Relaxed structures: Hf2CoAl3

One point defect at a time was put into Hf2CoAl3: Hf vacancy; Al-on-Hf antisite; B interstitial. The perfect cell has 36 atoms. Its lattice was held, and the atoms relaxed.

Hf2CoAl3 (P63/mmc), spin-polarized, relaxed in PBEsol:
{"group": "P6_3/mmc", "cell": {"a": 5.184, "c": 8.142}, "sites": [["Al", "6h", 0.1658, 0.3317, 0.25], ["Co", "2a", 0, 0, 0], ["Hf", "4f", "1/3", "2/3", 0.561]]}

A neutral Hf vacancy in Hf2CoAl3 (P63/mmc), 36-atom cell, spin-polarized, relaxed in PBEsol:
{"group": "R3", "cell": {"a": 8.979, "c": 24.425}, "sites": [["Al", "9b", 0, 0.4988, 0.4181], ["Al", "9b", 0.0001, 0.8306, 0.2502], ["Al", "9b", 0.001, 0.8337, 0.5826], ["Al", "9b", 0.0035, 0.5041, 0.75], ["Al", "9b", 0.1663, 0.6678, 0.5828], ["Al", "9b", 0.1664, 0.8298, 0.4163], ["Co", "9b", 0.0022, 0.6641, 0.1661], ["Co", "9b", 0.0175, 0.6833, 0.6665], ["Hf", "3a", 0, 0, 0.0202], ["Hf", "3a", 0, 0, 0.1469], ["Hf", "3a", 0, 0, 0.4768], ["Hf", "3a", 0, 0, 0.6866], ["Hf", "3a", 0, 0, 0.8137], ["Hf", "9b", 0.0029, 0.3345, 0.1874], ["Hf", "9b", 0.0093, 0.3426, 0.9808]]}

A neutral Hf vacancy in Hf2CoAl3 (P63/mmc), 36-atom cell, spin-polarized, relaxed in r2SCAN (doubtful):
{"group": "R3", "cell": {"a": 9.006, "c": 24.773}, "sites": [["Al", "9b", 0, 0.4984, 0.4174], ["Al", "9b", 0.002, 0.8347, 0.5829], ["Al", "9b", 0.0045, 0.5043, 0.7501], ["Al", "9b", 0.1644, 0.6667, 0.9161], ["Al", "9b", 0.1673, 0.8293, 0.4167], ["Al", "9b", 0.1674, 0.6689, 0.5834], ["Co", "9b", 0.0003, 0.6538, 0.3332], ["Co", "9b", 0.0018, 0.6649, 0.1663], ["Hf", "3a", 0, 0, 0.0207], ["Hf", "3a", 0, 0, 0.1467], ["Hf", "3a", 0, 0, 0.4757], ["Hf", "3a", 0, 0, 0.6868], ["Hf", "3a", 0, 0, 0.8138], ["Hf", "9b", 0.0005, 0.3213, 0.3144], ["Hf", "9b", 0.0026, 0.3343, 0.187]]}

A neutral Al-on-Hf antisite in Hf2CoAl3 (P63/mmc), 36-atom cell, spin-polarized, relaxed in PBEsol:
{"group": "R3", "cell": {"a": 8.979, "c": 24.425}, "sites": [["Al", "3a", 0, 0, 0.3532], ["Al", "9b", 0.0004, 0.8327, 0.5858], ["Al", "9b", 0.0004, 0.8308, 0.2452], ["Al", "9b", 0.0052, 0.5033, 0.7518], ["Al", "9b", 0.164, 0.8304, 0.7493], ["Al", "9b", 0.1662, 0.6675, 0.5846], ["Al", "9b", 0.1678, 0.3371, 0.4164], ["Co", "9b", 0.0043, 0.6548, 0.1661], ["Co", "9b", 0.021, 0.6699, 0.9999], ["Hf", "3a", 0, 0, 0.0217], ["Hf", "3a", 0, 0, 0.1454], ["Hf", "3a", 0, 0, 0.4803], ["Hf", "3a", 0, 0, 0.6881], ["Hf", "3a", 0, 0, 0.8134], ["Hf", "9b", 0.0015, 0.3382, 0.1871], ["Hf", "9b", 0.0121, 0.3438, 0.9798]]}

A neutral Al-on-Hf antisite in Hf2CoAl3 (P63/mmc), 36-atom cell, spin-polarized, relaxed in r2SCAN (doubtful):
{"group": "R3", "cell": {"a": 9.006, "c": 24.773}, "sites": [["Al", "3a", 0, 0, 0.3537], ["Al", "9b", 0.0002, 0.5013, 0.4157], ["Al", "9b", 0.0009, 0.8336, 0.584], ["Al", "9b", 0.0039, 0.5023, 0.7508], ["Al", "9b", 0.1645, 0.6667, 0.9141], ["Al", "9b", 0.1667, 0.6678, 0.5843], ["Al", "9b", 0.1686, 0.3373, 0.4172], ["Co", "9b", 0.0009, 0.6629, 0.1659], ["Co", "9b", 0.0102, 0.6671, 0.9999], ["Hf", "3a", 0, 0, 0.021], ["Hf", "3a", 0, 0, 0.147], ["Hf", "3a", 0, 0, 0.4786], ["Hf", "3a", 0, 0, 0.6871], ["Hf", "3a", 0, 0, 0.8138], ["Hf", "9b", 0, 0.3245, 0.3138], ["Hf", "9b", 0.001, 0.3342, 0.1872]]}

A neutral B interstitial in Hf2CoAl3 (P63/mmc), 36-atom cell, spin-polarized, relaxed in PBEsol:
37
Lattice="-7.776 4.4895 0 -7.776 -4.4895 0 5.184 0 8.1415" pbc="T T T"
Co -5.304 -0.147 0.046
Co -10.344 0.106 0.001
Co -7.751 4.41 0.005
Hf -7.741 -1.515 0.496
Hf -2.58 -1.546 0.502
Hf -5.232 2.998 0.539
Al -3.88 0.737 1.831
Al -10.413 -1.495 1.915
Al -1.308 0.676 1.941
Al -6.511 -3.783 2.052
Al -5.194 -1.507 2.106
Al -11.674 0.742 2.086
Al -9.099 0.713 2.087
Al -6.467 0.702 2.103
Al -7.769 2.956 2.119
Hf -8.045 -1.683 3.539
Hf -2.569 -1.486 3.581
Hf -5.122 2.985 3.581
B -6.228 -0.622 4.048
Co -4.625 0.282 4.029
Co -10.415 -0.117 4.075
Co -0.073 0.015 4.087
Hf -5.271 -2.927 4.594
Hf -7.729 1.361 4.602
Hf -2.535 1.501 4.602
Al -2.594 -3.039 6.08
Al -9.088 -0.769 6.147
Al -1.285 -0.799 6.099
Al 1.28 -0.762 6.091
Al -5.185 1.486 6.126
Al -3.893 3.743 6.14
Al -6.489 -0.786 6.241
Al -3.891 -0.776 6.168
Al -0.008 1.437 6.209
Hf -5.174 -2.999 7.591
Hf -7.768 1.46 7.637
Hf -2.608 1.468 7.701

A neutral B interstitial in Hf2CoAl3 (P63/mmc), 36-atom cell, spin-polarized, relaxed in r2SCAN (doubtful):
37
Lattice="-7.7995 4.5031 0 -7.7995 -4.5031 0 5.1997 0 8.2575" pbc="T T T"
Co -5.262 -0.1 0.036
Co -10.408 0.021 0.005
Co -7.8 4.47 0.006
Hf -7.791 -1.534 0.507
Hf -2.582 -1.526 0.513
Hf -5.21 2.997 0.532
Al -3.885 0.734 1.921
Al -10.444 -1.512 1.987
Al -1.315 0.684 1.996
Al -6.518 -3.796 2.077
Al -5.211 -1.509 2.115
Al -11.715 0.746 2.112
Al -9.126 0.721 2.081
Al -6.489 0.7 2.117
Al -7.792 2.956 2.117
Hf -8.082 -1.689 3.616
Hf -2.57 -1.504 3.641
Hf -5.17 2.993 3.64
B -6.257 -0.635 4.066
Co -10.423 -0.085 4.138
Co -0.049 -0.013 4.145
Co -4.683 0.28 4.111
Hf -5.275 -2.947 4.635
Hf -7.766 1.377 4.637
Hf -2.566 1.496 4.672
Al -2.603 -3.03 6.17
Al -3.888 -0.767 6.24
Al -1.287 -0.801 6.211
Al 1.292 -0.776 6.192
Al -5.186 1.49 6.238
Al -3.909 3.754 6.216
Al -9.119 -0.775 6.254
Al -6.51 -0.78 6.272
Al -0.013 1.45 6.28
Hf -5.197 -3.003 7.727
Hf -7.786 1.463 7.753
Hf -2.596 1.474 7.797
